Relaxed structures from a DFT study of interstitial W in HfO2 (P21/c)

They can include metastable forms and reference structures, such as a clean host or a free molecule. Learned potentials proposed many of the starting structures, and made any amorphous part.

A periodic cell (Hf48O96W, charge +3, atomic moments summing to 0.9 μB), relaxed in r2SCAN:
145
Lattice="-4.249 10.3634 -5.2171 -4.249 -10.3634 -5.2171 -6.8419 0 10.4537" pbc="T T T"
Hf -7.796 0.179 -8.833
O -8.737 -1.333 -7.699
O -6.854 -4.304 -7.017
O -6.889 0.835 -7.039
Hf -10.309 -0.218 -6.711
Hf -8.038 -2.813 -6.3
Hf -8.027 2.377 -6.315
O -6.328 -1.727 -6.018
O -6.31 3.46 -6.027
O -9.585 1.255 -5.353
O -4.452 1.267 -5.42
O -4.501 -9.112 -5.306
O -4.493 -3.932 -5.322
O -4.502 6.434 -5.322
O -9.122 -1.263 -5.127
O -7.252 1.708 -4.451
O -7.304 -3.467 -4.407
O -7.32 6.893 -4.405
Hf -10.647 -2.445 -4.184
Hf -5.61 -7.556 -4.127
Hf -5.572 -2.396 -4.122
Hf -5.566 2.811 -4.136
Hf -5.624 7.97 -4.12
Hf -8.384 0.204 -3.772
Hf -8.457 -4.993 -3.702
Hf -3.381 -4.955 -3.683
Hf -3.342 0.201 -3.684
Hf -8.471 5.381 -3.693
Hf -3.36 5.382 -3.665
O -11.872 -0.923 -3.464
O -6.749 -6.054 -3.395
O -6.714 -0.876 -3.421
O -6.753 4.292 -3.413
O -9.967 1.314 -2.813
O -4.995 -9.016 -2.703
O -10.03 -3.895 -2.726
O -4.937 -3.855 -2.71
O -4.913 1.324 -2.749
O -4.922 6.512 -2.716
O -9.444 -1.435 -2.565
O -4.435 -6.52 -2.498
O -4.432 -1.339 -2.481
O -9.557 3.83 -2.495
O -4.444 3.841 -2.484
O -7.719 -4.33 -1.794
O -2.628 -4.317 -1.788
Hf -10.921 -0.225 -1.823
O -7.721 0.871 -1.836
O -2.611 0.86 -1.787
O -7.732 6.037 -1.809
Hf -5.99 -5.418 -1.51
Hf -6.002 -0.216 -1.521
O -12.762 0.81 -1.546
Hf -6.01 4.962 -1.531
Hf -8.84 -2.863 -1.106
Hf -3.805 -2.809 -1.079
Hf -8.852 2.398 -1.119
Hf -3.794 2.362 -1.083
Hf -8.905 7.542 -1.094
O -7.194 -6.92 -0.791
O -7.213 -1.691 -0.778
O -2.088 -1.736 -0.8
O -7.181 3.471 -0.787
O -2.083 3.455 -0.788
O -7.185 8.608 -0.813
O -12.386 -1.587 -0.689
O -10.531 1.399 -0.233
O -10.464 -3.885 -0.107
O -5.381 -3.932 -0.104
O -5.372 1.255 -0.115
O -5.352 6.426 -0.121
O -9.966 -6.421 0.147
O -4.867 -6.449 0.108
O -4.889 -1.262 0.132
O -10.181 -1.091 0.132
O -4.881 3.918 0.127
O -9.967 3.993 0.127
W -12.083 0.175 0.381
O -8.175 -3.442 0.811
O -8.173 1.715 0.778
O -3.074 1.725 0.824
O -8.133 6.872 0.783
O -8.175 -8.664 0.888
O -13.298 1.76 0.872
Hf -6.441 -7.559 1.066
Hf -11.531 -2.539 1.145
Hf -6.425 -2.389 1.097
Hf -6.433 2.807 1.104
Hf -11.524 2.979 1.091
Hf -9.239 0.215 1.545
Hf -4.242 0.216 1.536
Hf -9.293 5.437 1.545
Hf -9.291 -4.98 1.555
O -7.599 -6.053 1.821
O -12.852 -1.018 1.843
O -2.522 -0.857 1.808
O -12.734 4.362 1.832
O -7.63 -0.902 1.852
O -7.632 4.279 1.855
O -11.162 1.064 2.117
O -10.888 -3.916 2.532
O -5.787 -3.856 2.5
O -5.834 1.327 2.513
O -10.889 6.49 2.523
O -5.336 -1.336 2.75
O -5.299 3.83 2.742
O -10.408 -6.524 2.759
O -10.47 -1.397 2.752
O -10.434 3.744 2.756
O -10.408 9.016 2.756
O -8.563 -4.287 3.423
O -8.695 0.892 3.408
O -8.552 6.107 3.422
O -3.527 0.852 3.452
Hf -12.003 -5.407 3.731
Hf -6.855 -5.374 3.702
Hf -6.877 -0.219 3.732
Hf -12.009 4.975 3.729
Hf -6.849 4.976 3.699
Hf -11.994 -0.249 3.754
Hf -9.806 -7.942 4.168
Hf -9.759 -2.816 4.167
Hf -4.67 2.371 4.162
Hf -9.803 7.538 4.174
Hf -9.689 2.449 4.268
O -8.079 -6.848 4.452
O -8.069 -1.69 4.456
O -8.019 3.499 4.494
O -6.226 -3.888 5.117
O -6.239 1.252 5.142
O -10.848 -6.455 5.355
O -10.863 -1.257 5.367
O -5.74 -1.24 5.355
O -10.839 3.933 5.368
O -10.9 9.083 5.373
O -9.003 6.837 6.019
O -9.031 -3.454 6.059
O -8.992 1.732 6.091
Hf -7.316 -2.388 6.328
Hf -7.261 2.823 6.37
Hf -5.118 0.168 6.749
O -8.464 -0.862 7.057
O -8.48 4.291 7.074
O -6.568 1.329 7.773
Hf -7.755 -0.235 8.954

A periodic cell (Hf48O96W, charge +5, atomic moments summing to 1 μB), relaxed in r2SCAN:
145
Lattice="-4.249 10.3634 -5.2171 -4.249 -10.3634 -5.2171 -6.8419 0 10.4537" pbc="T T T"
Hf -7.607 0.21 -8.886
O -8.681 -1.334 -7.714
O -6.859 -4.323 -7.004
O -6.85 0.885 -7.026
Hf -10.25 -0.221 -6.762
Hf -8.05 -2.82 -6.31
Hf -8.031 2.368 -6.3
O -6.323 3.473 -6.062
O -6.334 -1.725 -6.018
O -4.449 6.457 -5.442
O -4.486 -9.098 -5.328
O -4.508 -3.911 -5.288
O -9.597 1.237 -5.345
O -4.49 1.248 -5.329
O -9.133 -1.267 -5.099
O -7.228 6.882 -4.475
O -7.335 -3.451 -4.397
O -7.297 1.719 -4.423
Hf -5.634 -7.583 -4.128
Hf -10.674 -2.38 -4.114
Hf -5.636 -2.362 -4.137
Hf -5.558 2.781 -4.136
Hf -5.551 7.999 -4.143
Hf -8.345 5.386 -3.805
Hf -8.491 -4.969 -3.689
Hf -8.451 0.182 -3.715
Hf -3.384 0.224 -3.686
Hf -3.336 5.381 -3.688
Hf -3.671 -4.997 -3.578
O -6.753 -6.026 -3.413
O -11.882 -0.907 -3.362
O -6.745 -0.861 -3.401
O -6.702 4.297 -3.433
O -4.907 6.507 -2.757
O -4.92 -9.028 -2.72
O -10.09 -3.863 -2.709
O -5.04 -3.821 -2.69
O -10.015 1.279 -2.734
O -4.932 1.327 -2.718
O -9.438 3.733 -2.569
O -4.487 -6.512 -2.478
O -9.544 -1.359 -2.487
O -4.434 -1.338 -2.507
O -4.423 3.841 -2.489
O -2.648 -4.327 -1.872
O -7.724 6.046 -1.855
O -7.794 -4.341 -1.757
O -7.703 0.844 -1.808
O -2.621 0.865 -1.798
O -12.789 0.954 -1.792
Hf -6.092 -5.402 -1.474
Hf -11.089 -0.201 -1.533
Hf -5.978 -0.237 -1.514
Hf -5.989 4.963 -1.528
Hf -8.921 -2.806 -1.061
Hf -3.777 -2.787 -1.096
Hf -8.799 2.294 -1.113
Hf -3.798 2.372 -1.09
Hf -8.815 7.587 -1.134
O -7.188 -6.955 -0.819
O -7.193 -1.739 -0.795
O -2.058 -1.714 -0.808
O -2.071 3.438 -0.805
O -7.212 3.499 -0.776
O -7.174 8.644 -0.796
O -12.256 -1.676 -0.73
O -10.489 -3.931 -0.075
O -5.327 -3.929 -0.138
O -5.371 1.249 -0.11
O -10.46 1.326 -0.115
O -5.381 6.433 -0.121
O -4.876 -6.452 0.09
O -9.991 -6.431 0.126
O -4.864 -1.267 0.102
O -9.96 -1.227 0.134
O -4.879 3.917 0.123
O -10.224 4.146 0.164
O -8.13 -8.684 0.776
O -13.253 1.714 0.813
O -8.163 1.73 0.799
O -3.067 1.709 0.809
O -8.2 6.896 0.766
O -8.173 -3.495 0.897
O -13.242 -3.436 0.878
Hf -6.39 -7.666 1.007
Hf -6.441 -2.379 1.048
Hf -11.514 -2.347 1.142
Hf -6.402 2.779 1.091
Hf -11.5 2.596 1.153
Hf -9.396 -5.014 1.503
Hf -4.215 0.193 1.522
Hf -9.271 0.194 1.552
Hf -9.193 5.382 1.579
O -7.63 -6.116 1.738
O -12.795 4.284 1.723
O -12.722 -0.866 1.838
O -7.6 -0.889 1.828
O -2.502 -0.9 1.801
O -7.619 4.253 1.864
O -11.141 6.243 2.061
O -5.715 -3.882 2.382
O -10.876 1.253 2.528
O -5.788 1.309 2.498
O -10.811 -3.847 2.556
O -5.307 -1.367 2.719
O -10.412 -1.335 2.743
O -5.323 3.833 2.742
O -10.396 -6.525 2.752
O -10.5 3.774 2.751
O -10.425 8.934 2.755
Hf -6.624 -5.422 3.272
O -3.48 0.845 3.404
O -8.559 0.886 3.421
O -8.692 6.067 3.422
Hf -12.011 -5.412 3.73
O -8.535 -4.4 3.703
Hf -12.013 -0.218 3.725
Hf -6.858 -0.203 3.697
Hf -6.859 4.949 3.736
Hf -11.984 4.955 3.748
Hf -9.841 -2.724 4.143
Hf -4.659 2.342 4.114
Hf -9.816 -7.999 4.163
Hf -9.752 2.363 4.172
Hf -9.676 7.643 4.277
O -8.123 -6.694 4.542
O -8.093 -1.683 4.472
O -8.067 3.485 4.456
O -6.341 -3.819 4.943
O -6.221 1.271 5.121
O -10.842 -1.281 5.343
O -5.719 -1.219 5.347
O -10.879 -6.43 5.371
O -10.861 3.931 5.359
O -10.833 9.127 5.36
W -7.821 -4.975 5.523
O -9.02 -3.56 6.013
O -9.026 1.715 6.056
Hf -7.246 -2.179 6.325
Hf -7.319 2.785 6.325
Hf -5.037 0.257 6.768
O -8.5 -0.862 7.056
O -8.453 4.323 7.053
O -6.638 1.307 7.744
Hf -7.761 -0.204 8.949

A periodic cell (Hf24O48W, charge +4), relaxed in r2SCAN:
73
Lattice="5.9776 -5.1817 -5.2301 5.9776 5.1817 -5.2301 3.3847 0 10.4407" pbc="T T T"
O 8.51 0.867 -7.076
Hf 10.154 -0.27 -6.75
Hf 7.317 2.35 -6.357
Hf 7.298 -2.849 -6.331
O 9.058 -1.76 -6.007
O 10.743 1.141 -5.252
O 11.442 -1.271 -5.155
O 6.191 3.793 -5.138
O 6.493 -1.563 -4.696
O 8.036 1.715 -4.452
O 8.15 -3.566 -4.371
Hf 10.037 -2.414 -4.264
Hf 9.714 2.782 -4.083
Hf 6.819 0.361 -3.724
Hf 12.01 0.161 -3.633
O 8.624 -0.962 -3.402
W 7.385 -2.417 -2.917
O 5.477 -3.694 -2.73
O 10.415 1.319 -2.686
O 5.311 1.372 -2.747
O 10.919 -1.332 -2.528
O 5.784 3.887 -2.512
O 5.866 -1.243 -2.402
O 7.679 -4.174 -1.932
O 7.68 0.894 -1.87
O 12.744 0.848 -1.789
O 2.507 0.864 -1.785
Hf 14.448 -0.269 -1.538
Hf 4.167 -0.216 -1.51
Hf 9.395 -0.153 -1.503
O 8.108 -1.818 -1.084
Hf 6.526 2.391 -1.127
Hf 6.238 -2.84 -0.77
O 3.051 -1.746 -0.795
O 8.187 3.511 -0.818
O 4.925 1.245 -0.156
O 10.011 1.265 -0.121
O 10.388 -1.277 0.098
O 5.287 -1.272 0.175
O 7.2 1.726 0.761
O 12.29 1.688 0.773
O 7.198 -3.491 0.873
Hf 8.949 -2.458 1.115
Hf 8.922 2.816 1.064
Hf 0.848 0.015 1.474
Hf 6.029 0.211 1.484
Hf 11.107 0.196 1.509
O 7.753 -0.874 1.669
O 2.579 -0.928 1.841
O 12.83 -0.89 1.792
O 7.744 4.288 1.814
O 9.573 -3.863 2.488
O 4.451 1.344 2.459
O 9.556 1.323 2.46
O 4.939 -1.331 2.734
O 10.065 3.833 2.706
O 10.028 -1.353 2.79
O 6.725 0.862 3.355
Hf 8.408 -0.162 3.553
Hf 3.41 -0.221 3.684
Hf 5.596 -2.806 4.115
Hf 5.556 2.362 4.123
O 7.431 -1.742 4.399
O 7.263 3.427 4.405
O 9.188 -4.024 5.101
O 9.132 1.095 5.062
O 3.971 1.251 5.097
O 4.543 -1.261 5.322
O 6.286 1.684 5.997
Hf 7.932 -2.408 6.273
Hf 7.958 2.779 6.281
Hf 5.14 0.176 6.74
O 6.899 -0.877 7.047

A periodic cell (Hf48O96W, charge +4), relaxed in r2SCAN:
145
Lattice="-4.249 10.3634 -5.2171 -4.249 -10.3634 -5.2171 -6.8419 0 10.4537" pbc="T T T"
Hf -7.617 0.221 -8.906
O -8.724 -1.321 -7.609
O -6.854 -4.309 -6.993
O -6.864 0.875 -7.023
Hf -10.339 -0.139 -6.862
Hf -8.029 -2.823 -6.33
Hf -8.01 2.385 -6.324
O -6.279 -1.741 -5.975
O -6.305 3.456 -6.035
O -4.491 -9.111 -5.339
O -4.444 -3.921 -5.348
O -9.587 1.158 -5.349
O -4.49 1.253 -5.328
O -4.507 6.432 -5.34
O -8.869 -1.525 -4.682
O -7.269 1.736 -4.431
O -7.314 6.911 -4.429
O -7.204 -3.538 -4.345
Hf -5.571 -7.57 -4.161
Hf -5.289 -2.403 -4.248
Hf -10.805 -2.387 -4.15
Hf -5.544 2.817 -4.145
Hf -5.589 7.971 -4.14
Hf -8.505 -5.149 -3.739
Hf -3.3 -4.989 -3.701
Hf -3.298 0.231 -3.697
Hf -8.514 0.401 -3.698
Hf -8.454 5.378 -3.702
Hf -3.364 5.377 -3.695
O -6.77 -6.098 -3.401
O -11.842 -0.88 -3.363
O -6.735 -0.945 -3.385
O -6.743 4.31 -3.432
W -7.97 -2.395 -2.91
O -4.932 -9.016 -2.739
O -4.893 -3.842 -2.748
O -9.856 -3.669 -2.709
O -4.928 1.31 -2.725
O -10.049 1.378 -2.725
O -4.91 6.519 -2.731
O -4.437 -6.51 -2.502
O -4.415 -1.326 -2.54
O -4.437 3.836 -2.504
O -9.547 3.866 -2.495
O -9.481 -1.225 -2.372
O -7.652 -4.152 -1.918
O -2.606 -4.332 -1.809
O -12.846 0.872 -1.797
O -7.688 0.906 -1.839
O -2.594 0.867 -1.819
O -7.703 6.075 -1.829
Hf -5.967 -5.413 -1.546
Hf -11.194 -0.194 -1.463
Hf -5.942 -0.153 -1.523
Hf -6.014 4.954 -1.544
Hf -3.764 -2.822 -1.106
O -7.252 -1.803 -1.057
Hf -8.911 2.391 -1.075
Hf -3.764 2.369 -1.101
Hf -8.902 7.546 -1.108
O -7.224 -6.835 -0.798
O -2.071 -1.731 -0.824
O -7.206 3.477 -0.799
O -2.076 3.467 -0.808
O -7.078 8.659 -0.789
Hf -9.12 -2.832 -0.719
O -12.305 -1.725 -0.748
O -5.372 -3.938 -0.131
O -10.465 1.237 -0.101
O -5.36 1.254 -0.122
O -10.444 6.429 -0.121
O -5.287 6.371 -0.119
O -10.591 -4.038 -0.008
O -9.989 -6.489 0.136
O -4.881 -6.468 0.1
O -4.959 -1.262 0.067
O -9.982 3.907 0.126
O -4.887 3.852 0.094
O -10.058 -1.276 0.22
O -8.139 -8.679 0.77
O -13.269 1.696 0.823
O -8.171 1.713 0.8
O -3.043 1.707 0.776
O -8.152 6.861 0.769
O -8.145 -3.525 0.889
Hf -6.482 -7.519 1.076
Hf -6.399 -2.431 1.11
Hf -11.553 2.787 1.1
Hf -6.489 2.793 1.075
Hf -11.647 -2.391 1.191
Hf -4.259 0.235 1.48
Hf -9.357 5.376 1.532
Hf -9.377 -5.052 1.604
Hf -9.33 0.211 1.56
O -7.597 -0.896 1.731
O -7.638 -6.092 1.846
O -2.528 -0.855 1.751
O -12.705 4.302 1.814
O -7.6 4.331 1.816
O -12.776 -0.887 1.868
O -10.897 -3.858 2.544
O -5.78 -3.841 2.495
O -10.903 1.323 2.516
O -5.808 1.356 2.484
O -10.892 6.509 2.498
O -10.422 -6.532 2.749
O -5.283 -1.343 2.7
O -10.397 3.84 2.732
O -5.308 3.899 2.735
O -10.398 9.024 2.744
O -10.434 -1.339 2.755
O -8.584 -4.362 3.447
O -8.579 0.85 3.417
O -3.51 0.91 3.353
O -8.568 6.081 3.406
Hf -11.987 -5.408 3.707
Hf -6.862 -5.425 3.723
Hf -11.987 -0.201 3.712
Hf -6.851 -0.217 3.68
Hf -6.942 4.913 3.734
Hf -11.97 4.964 3.71
Hf -9.686 -2.813 4.102
Hf -9.779 2.357 4.136
Hf -4.679 2.388 4.148
Hf -9.767 -7.993 4.162
Hf -9.779 7.553 4.152
O -8.041 -6.924 4.436
O -7.983 -1.748 4.382
O -8.054 3.442 4.422
O -6.224 1.236 5.104
O -10.851 -6.438 5.344
O -5.686 -1.267 5.33
O -10.743 -1.232 5.313
O -10.835 3.92 5.34
O -10.864 9.097 5.38
O -9.015 -3.438 6.037
O -9.02 1.731 6.024
O -9.067 6.897 6.058
Hf -7.28 -2.378 6.309
Hf -7.311 2.782 6.33
Hf -5.094 0.212 6.738
O -8.439 -0.861 7.017
O -8.472 4.31 7.042
O -6.639 1.326 7.718
Hf -7.724 -0.23 8.93

A periodic cell (Hf24O48W, charge +4), relaxed in r2SCAN:
73
Lattice="5.9776 -5.1817 -5.2301 5.9776 5.1817 -5.2301 3.3847 0 10.4407" pbc="T T T"
O 8.511 0.869 -7.046
Hf 10.223 -0.175 -6.699
Hf 7.362 2.36 -6.302
O 8.886 -1.818 -6.116
W 7.068 -2.825 -5.96
O 10.835 1.25 -5.311
O 11.23 -1.286 -5.089
O 6.289 3.918 -5.12
O 6.18 -1.331 -4.99
O 7.975 -3.438 -4.355
O 8.018 1.728 -4.393
Hf 4.895 2.757 -4.229
Hf 9.774 -2.422 -4.073
Hf 9.755 2.798 -4.106
Hf 6.871 0.201 -3.653
Hf 11.938 0.192 -3.671
O 8.584 -0.874 -3.453
O 5.27 -3.875 -2.66
O 5.261 1.348 -2.695
O 10.394 1.316 -2.712
O 5.802 3.843 -2.487
O 10.868 -1.353 -2.399
O 5.76 -1.332 -2.439
O 7.606 -4.317 -1.773
O 7.571 0.852 -1.806
O 12.738 0.874 -1.821
O 2.457 0.927 -1.736
Hf 9.264 -0.189 -1.574
Hf 14.378 -0.282 -1.524
Hf 4.212 -0.221 -1.451
Hf 6.42 -2.81 -1.065
Hf 6.396 2.355 -1.055
O 3.053 -1.729 -0.769
O 8.227 -1.745 -0.768
O 8.104 3.429 -0.786
O 9.973 1.138 -0.11
O 4.802 1.251 -0.061
O 5.362 -1.267 0.152
O 10.633 -1.496 0.507
O 7.14 -3.505 0.814
O 7.129 1.674 0.807
O 12.272 1.703 0.809
Hf 8.759 -2.41 1.106
Hf 8.8 2.761 1.092
Hf 11.058 0.344 1.528
Hf 0.89 0.148 1.636
Hf 5.96 0.186 1.562
O 2.615 -0.863 1.836
O 12.876 -0.938 1.841
O 7.691 4.288 1.827
O 7.722 -0.884 1.87
Hf 11.651 -2.454 2.358
O 4.405 1.327 2.543
O 9.538 1.341 2.508
O 9.686 -3.716 2.572
O 10.001 3.846 2.738
O 4.915 -1.349 2.765
O 10.042 -1.304 2.977
O 6.724 0.88 3.439
Hf 3.326 -0.256 3.742
Hf 8.38 -0.218 3.748
Hf 5.564 -2.831 4.134
Hf 5.534 2.325 4.178
O 7.261 -1.716 4.504
O 7.3 3.417 4.472
O 9.15 1.213 5.119
O 9.021 -4.007 5.157
O 4.023 1.156 5.176
O 4.441 -1.384 5.355
O 6.401 1.582 6.073
Hf 7.962 -2.392 6.42
Hf 5.067 -0.019 6.749
O 6.802 -0.92 7.123

A periodic cell (Hf48O96W, charge +6), relaxed in r2SCAN:
145
Lattice="-4.249 10.3634 -5.2171 -4.249 -10.3634 -5.2171 -6.8419 0 10.4537" pbc="T T T"
Hf -7.635 0.205 -8.893
O -8.684 -1.318 -7.712
O -6.813 -4.259 -7.013
O -6.862 0.922 -6.961
Hf -10.288 -0.235 -6.763
Hf -8.077 2.419 -6.357
Hf -7.979 -2.757 -6.293
O -6.333 -1.652 -5.976
O -6.254 3.495 -5.994
O -4.543 -9.095 -5.339
O -4.516 -3.883 -5.315
O -9.566 1.232 -5.309
O -4.458 1.272 -5.302
O -4.494 6.474 -5.329
O -9.167 -1.29 -5.115
O -7.295 -3.406 -4.378
Hf -5.143 2.919 -4.431
O -7.259 6.867 -4.433
O -7.4 1.82 -4.302
Hf -5.547 8.012 -4.16
Hf -5.563 -7.536 -4.128
Hf -10.744 -2.425 -4.128
Hf -5.599 -2.324 -4.115
Hf -3.213 0.153 -3.759
Hf -8.485 5.465 -3.765
Hf -8.435 -4.946 -3.658
Hf -3.397 -4.912 -3.699
Hf -8.644 0.027 -3.705
Hf -3.242 5.465 -3.68
O -6.736 -6.029 -3.399
O -11.91 -0.923 -3.408
O -6.816 -0.773 -3.357
O -6.632 4.193 -3.429
O -4.933 -9.004 -2.7
O -10.038 -3.863 -2.708
O -4.93 -3.776 -2.698
O -4.902 6.546 -2.706
O -10.165 1.239 -2.644
O -5.456 1.757 -2.601
W -7.238 2.592 -2.602
O -9.016 3.424 -2.602
O -4.308 3.943 -2.559
O -4.431 -6.491 -2.49
O -9.572 -1.364 -2.497
O -4.48 -1.218 -2.505
O -2.791 0.895 -1.887
O -7.728 -4.311 -1.775
O -2.615 -4.274 -1.809
O -12.911 0.827 -1.77
O -7.841 0.988 -1.774
O -7.658 5.955 -1.846
Hf -6.02 -5.391 -1.508
Hf -11.232 -0.283 -1.524
Hf -5.829 5.154 -1.498
Hf -5.989 -0.282 -1.439
Hf -3.776 -2.78 -1.096
Hf -8.874 7.506 -1.089
Hf -8.926 -2.83 -1.043
Hf -3.755 2.462 -1.031
O -7.071 3.361 -0.9
O -7.166 -6.933 -0.789
O -12.302 -1.783 -0.787
O -7.215 -1.684 -0.77
O -2.092 -1.672 -0.817
Hf -9.33 2.262 -0.772
O -12.274 3.4 -0.756
O -2.063 3.494 -0.799
O -7.179 8.588 -0.825
O -10.46 -3.955 -0.083
O -5.346 -3.906 -0.096
O -5.378 1.237 -0.096
O -10.468 6.427 -0.09
O -5.306 6.472 -0.088
O -10.69 1.134 0.032
O -9.93 -6.45 0.135
O -4.847 -6.418 0.11
O -9.979 -1.292 0.126
O -4.878 -1.275 0.11
O -10.015 3.909 0.099
O -4.907 3.95 0.106
O -8.161 -8.677 0.812
O -8.132 -3.51 0.831
O -13.263 -3.398 0.82
O -8.219 1.685 0.791
O -3.059 1.752 0.804
O -8.141 6.833 0.773
O -13.374 1.765 0.888
Hf -6.47 -7.644 1.044
Hf -11.544 -2.38 1.111
Hf -6.448 -2.401 1.109
Hf -11.696 2.801 1.21
Hf -6.396 2.763 1.154
Hf -9.325 -4.995 1.532
Hf -4.204 0.209 1.522
Hf -9.352 0.103 1.608
Hf -9.312 5.371 1.559
O -7.609 -0.907 1.823
O -2.496 -0.87 1.789
O -12.733 -0.846 1.835
O -7.612 4.259 1.757
O -12.766 4.365 1.828
O -7.433 -6.078 1.902
O -5.745 -3.963 2.519
O -10.86 -3.85 2.508
O -5.794 1.309 2.504
O -10.886 6.519 2.503
O -10.885 1.335 2.563
O -10.367 -6.521 2.741
O -5.294 -1.406 2.712
O -10.43 -1.337 2.747
O -10.431 3.847 2.688
O -5.292 3.822 2.714
O -8.55 0.817 3.423
O -3.489 0.847 3.413
O -8.583 6.027 3.415
O -8.638 -4.342 3.477
Hf -11.964 5.079 3.643
Hf -11.939 -5.374 3.717
Hf -6.828 -0.269 3.713
Hf -12.003 -0.189 3.691
Hf -6.839 4.976 3.69
Hf -7.012 -5.334 3.773
Hf -9.62 2.381 4.041
Hf -4.662 2.354 4.142
Hf -9.772 7.562 4.139
Hf -9.793 -7.993 4.151
Hf -9.792 -2.778 4.177
O -8.041 -1.742 4.419
O -7.941 3.416 4.362
O -6.217 1.225 5.121
O -10.625 4.048 5.219
O -10.85 -6.407 5.346
O -5.709 -1.299 5.328
O -10.847 -1.245 5.341
O -10.856 9.136 5.334
O -9.026 -3.439 6.049
O -9.044 1.784 6.007
Hf -7.275 -2.404 6.291
Hf -7.274 2.812 6.316
Hf -5.128 0.193 6.75
O -8.428 -0.838 6.99
O -8.403 4.356 7.019
O -6.7 1.34 7.727
O -6.206 -1.332 7.96
Hf -7.742 -0.187 8.936

A periodic cell (Hf24O48W, charge +6), relaxed in r2SCAN:
73
Lattice="5.9776 -5.1817 -5.2301 5.9776 5.1817 -5.2301 3.3847 0 10.4407" pbc="T T T"
O 8.519 1.121 -7.052
Hf 10.298 -0.207 -6.694
Hf 7.457 -2.84 -6.353
O 9.098 -1.702 -6.057
Hf 6.866 2.229 -5.884
O 10.83 1.26 -5.309
O 6.398 -1.235 -5.176
O 11.397 -1.239 -5.095
O 6.186 3.894 -5.053
O 8.066 -3.435 -4.424
O 8.04 1.692 -4.418
Hf 5.066 -2.413 -4.304
Hf 9.798 -2.369 -4.107
Hf 9.842 2.745 -4.082
Hf 12.005 0.174 -3.675
Hf 6.928 0.158 -3.56
O 8.638 -0.869 -3.379
O 5.267 -3.774 -2.711
O 10.451 1.329 -2.699
O 5.31 1.373 -2.634
O 5.825 -1.301 -2.512
O 10.952 -1.34 -2.493
O 5.776 3.893 -2.474
O 7.6 -4.34 -1.808
O 2.571 0.789 -1.848
O 7.649 0.879 -1.761
O 12.693 0.842 -1.685
Hf 9.354 -0.238 -1.504
Hf 14.335 -0.168 -1.483
Hf 4.375 -0.047 -1.448
Hf 6.452 -2.805 -1.062
Hf 6.471 2.417 -1.069
O 3.137 -1.817 -1
O 8.141 -1.728 -0.788
O 8.219 3.44 -0.802
O 10.063 1.239 -0.052
O 4.905 1.297 -0.059
O 5.309 -1.253 0.122
O 10.452 -1.307 0.085
O 7.156 -3.49 0.83
O 7.179 1.711 0.824
O 12.315 1.798 0.977
Hf 8.834 2.735 1.033
Hf 8.836 -2.421 1.067
Hf 10.972 0.004 1.512
Hf 0.977 0.199 1.565
Hf 5.997 0.204 1.552
O 2.645 -0.897 1.742
O 7.708 -0.902 1.827
O 12.787 -0.766 1.854
O 7.861 4.31 1.885
O 9.563 -3.919 2.501
O 4.437 1.325 2.51
W 11.966 2.794 2.516
O 9.554 1.301 2.604
O 4.927 -1.354 2.744
O 10.044 -1.387 2.696
O 10.344 3.655 2.719
O 6.726 0.816 3.456
Hf 8.399 -0.288 3.672
Hf 3.36 -0.192 3.687
Hf 5.537 -2.759 4.124
Hf 5.585 2.371 4.105
O 7.348 -1.814 4.486
O 7.343 3.401 4.464
O 9.218 -3.954 5.089
O 3.982 1.256 5.097
O 8.902 1.11 5.31
O 4.566 -1.269 5.404
O 6.253 1.782 6.081
Hf 7.905 2.858 6.442
Hf 5.055 0.362 6.66
O 6.933 -0.989 7.01

A periodic cell (Hf24O48W, charge +1, atomic moments summing to 0.9 μB), relaxed in r2SCAN:
73
Lattice="5.9776 -5.1817 -5.2301 5.9776 5.1817 -5.2301 3.3847 0 10.4407" pbc="T T T"
W 8.972 -2.587 -7.824
O 8.519 0.85 -7.059
Hf 10.245 -0.198 -6.784
Hf 7.38 2.367 -6.352
Hf 7.109 -2.822 -6.088
O 8.899 -1.65 -5.933
O 10.87 1.241 -5.306
O 6.354 3.982 -5.193
O 11.311 -1.275 -5.13
O 6.157 -1.247 -5.057
O 8.035 1.75 -4.394
O 8.014 -3.419 -4.32
Hf 9.773 -2.378 -4.096
Hf 9.775 2.801 -4.114
Hf 6.896 0.207 -3.671
Hf 11.982 0.228 -3.693
O 8.58 -0.841 -3.414
O 5.313 -3.814 -2.656
O 10.392 1.34 -2.713
O 5.081 1.411 -2.677
O 5.79 -1.306 -2.467
O 10.878 -1.333 -2.506
O 5.909 3.875 -2.543
O 7.635 -4.316 -1.753
O 12.685 0.84 -1.784
O 7.525 0.86 -1.802
Hf 14.443 -0.202 -1.559
O 2.424 0.777 -1.64
Hf 4.248 -0.238 -1.457
Hf 9.319 -0.201 -1.517
Hf 6.412 2.412 -1.06
Hf 6.457 -2.803 -1.05
O 3.118 -1.785 -0.807
O 8.183 -1.72 -0.793
O 8.161 3.444 -0.814
O 4.841 1.259 -0.063
O 9.961 1.257 -0.119
O 5.392 -1.253 0.145
O 10.512 -1.252 0.092
O 7.19 -3.436 0.843
O 7.17 1.727 0.82
O 12.234 1.793 0.834
Hf 8.943 -2.407 1.088
Hf 8.896 2.81 1.079
Hf 6.037 0.205 1.544
Hf 11.105 0.245 1.484
Hf 0.91 0.206 1.589
O 12.928 -0.77 1.667
O 7.825 -0.855 1.827
O 2.667 -0.835 1.813
O 7.715 4.322 1.781
O 4.474 1.339 2.534
O 9.565 1.314 2.494
O 9.439 -3.871 2.573
O 10.261 -1.401 2.708
O 4.961 -1.333 2.74
O 10.038 3.822 2.684
O 6.779 0.847 3.437
Hf 3.37 -0.221 3.722
Hf 8.466 -0.206 3.697
Hf 5.578 -2.792 4.14
Hf 5.585 2.379 4.125
O 7.34 3.423 4.349
O 7.321 -1.745 4.421
O 9.197 1.251 5.087
O 9.002 -3.976 5.223
O 4.038 1.281 5.159
O 4.482 -1.236 5.333
O 6.454 1.656 5.953
Hf 8.25 2.831 6.118
Hf 7.972 -2.358 6.381
Hf 5.106 0.207 6.813
O 6.834 -0.841 7.087
